Relaxed structures: Na2CuC2O6

In Na2CuC2O6, every C atom was replaced by Si or Ge. Each began in the structure of Na2CuC2O6, and the atoms and the lattice relaxed within its symmetry.

Na2CuC2O6 (P21/c), spin-polarized, relaxed in PBE (VASP):
{"group": "P2_1/c", "cell": {"a": 5.775, "b": 8.136, "c": 6.33, "beta": 115.4}, "sites": [["C", "4e", 0.1952, 0.231, 0.3706], ["Cu", "2a", 0, 0, 0], ["Na", "4e", 0.3637, 0.5926, 0.1857], ["O", "4e", 0.0162, 0.7241, 0.6173], ["O", "4e", 0.2143, 0.0743, 0.3245], ["O", "4e", 0.3786, 0.1695, 0.9067]]}

Na2CuSi2O6 (P21/c), held on the lattice of Na2CuC2O6, spin-polarized, relaxed in PBE (VASP):
{"group": "P2_1/c", "cell": {"a": 5.775, "b": 8.136, "c": 6.33, "beta": 115.39}, "sites": [["Cu", "2a", 0, 0, 0], ["Na", "4e", 0.383, 0.585, 0.2027], ["O", "4e", 0.0039, 0.2438, 0.0044], ["O", "4e", 0.1934, 0.0277, 0.3273], ["O", "4e", 0.4087, 0.1601, 0.906], ["Si", "4e", 0.1662, 0.2264, 0.3278]]}
